Relaxed structures: PtCuAl4

In PtCuAl4, every Pt atom was replaced by Ni, Rh or Ag. Each began in the structure of PtCuAl4, and the atoms and the lattice relaxed within its symmetry.

AgCuAl4 (P4/mmm), unstable to distortion according to a learned potential, relaxed in PBE (VASP):
{"group": "P4/mmm", "cell": {"a": 4.105, "c": 6.404}, "sites": [["Ag", "1b", 0, 0, 0.5], ["Al", "4i", 0, 0.5, 0.2256], ["Cu", "1a", 0, 0, 0]]}

NiCuAl4 (P4/mmm), held on the lattice of PtCuAl4, relaxed in PBE (VASP):
{"group": "P4/mmm", "cell": {"a": 4.22, "c": 5.773}, "sites": [["Al", "4i", 0, 0.5, 0.2589], ["Cu", "1a", 0, 0, 0], ["Ni", "1b", 0, 0, 0.5]]}
